Relaxed structures: Fe5Al4Si

One point defect at a time was put into Fe5Al4Si: Si-on-Al antisite (8-fold site); Fe-on-Al antisite (14-fold site); Si vacancy. The perfect cell has 40 atoms. Its lattice was held, and the atoms relaxed.

A neutral Si-on-Al antisite (8-fold site) in Fe5Al4Si (P4/mmm), 40-atom cell, spin-polarized, relaxed in PBEsol:
{"group": "I4mm", "cell": {"a": 5.627, "c": 28.34}, "sites": [["Al", "2a", 0, 0, 0.0983], ["Al", "2a", 0, 0, 0.1981], ["Al", "2a", 0, 0, 0.403], ["Al", "2a", 0, 0, 0.5974], ["Al", "2a", 0, 0, 0.7017], ["Al", "2a", 0, 0, 0.8008], ["Al", "2a", 0, 0, 0.9003], ["Al", "4b", 0, 0.5, 0.0979], ["Al", "4b", 0, 0.5, 0.2002], ["Al", "4b", 0, 0.5, 0.3008], ["Al", "4b", 0, 0.5, 0.4014], ["Fe", "8c", 0.2428, 0.2428, 0.2515], ["Fe", "8c", 0.2433, 0.2433, 0.3502], ["Fe", "8c", 0.2473, 0.2473, 0.6488], ["Fe", "8c", 0.2492, 0.2492, 0.9539], ["Fe", "8c", 0.2498, 0.2498, 0.0455], ["Si", "2a", 0, 0, 0.3009], ["Si", "2a", 0, 0, 0.4997], ["Si", "2a", 0, 0, 0.9997], ["Si", "4b", 0, 0.5, 0.4997]]}

A neutral Fe-on-Al antisite (14-fold site) in Fe5Al4Si (P4/mmm), 40-atom cell, spin-polarized, relaxed in PBEsol:
{"group": "I4mm", "cell": {"a": 5.627, "c": 28.34}, "sites": [["Al", "2a", 0, 0, 0.0973], ["Al", "2a", 0, 0, 0.1997], ["Al", "2a", 0, 0, 0.301], ["Al", "2a", 0, 0, 0.5976], ["Al", "2a", 0, 0, 0.6989], ["Al", "2a", 0, 0, 0.8023], ["Al", "2a", 0, 0, 0.9017], ["Al", "4b", 0, 0.5, 0.0975], ["Al", "4b", 0, 0.5, 0.1993], ["Al", "4b", 0, 0.5, 0.3018], ["Al", "4b", 0, 0.5, 0.4022], ["Fe", "2a", 0, 0, 0.4011], ["Fe", "8c", 0.245, 0.245, 0.353], ["Fe", "8c", 0.247, 0.247, 0.4533], ["Fe", "8c", 0.2484, 0.2484, 0.7504], ["Fe", "8c", 0.2492, 0.2492, 0.1484], ["Fe", "8c", 0.25, 0.25, 0.045], ["Si", "2a", 0, 0, 0.4995], ["Si", "2a", 0, 0, 0.9998], ["Si", "4b", 0, 0.5, 0.4997]]}

A neutral Si vacancy in Fe5Al4Si (P4/mmm), 40-atom cell, spin-polarized, relaxed in PBEsol:
{"group": "I4/mmm", "cell": {"a": 5.627, "c": 28.34}, "sites": [["Al", "4e", 0, 0, 0.0969], ["Al", "4e", 0, 0, 0.199], ["Al", "4e", 0, 0, 0.3014], ["Al", "4e", 0, 0, 0.4026], ["Al", "8g", 0, 0.5, 0.0977], ["Al", "8g", 0, 0.5, 0.1989], ["Fe", "8f", 0.25, 0.25, 0.25], ["Fe", "16m", 0.2476, 0.2476, 0.4561], ["Fe", "16m", 0.2491, 0.2491, 0.148], ["Si", "2a", 0, 0, 0], ["Si", "4c", 0, 0.5, 0]]}
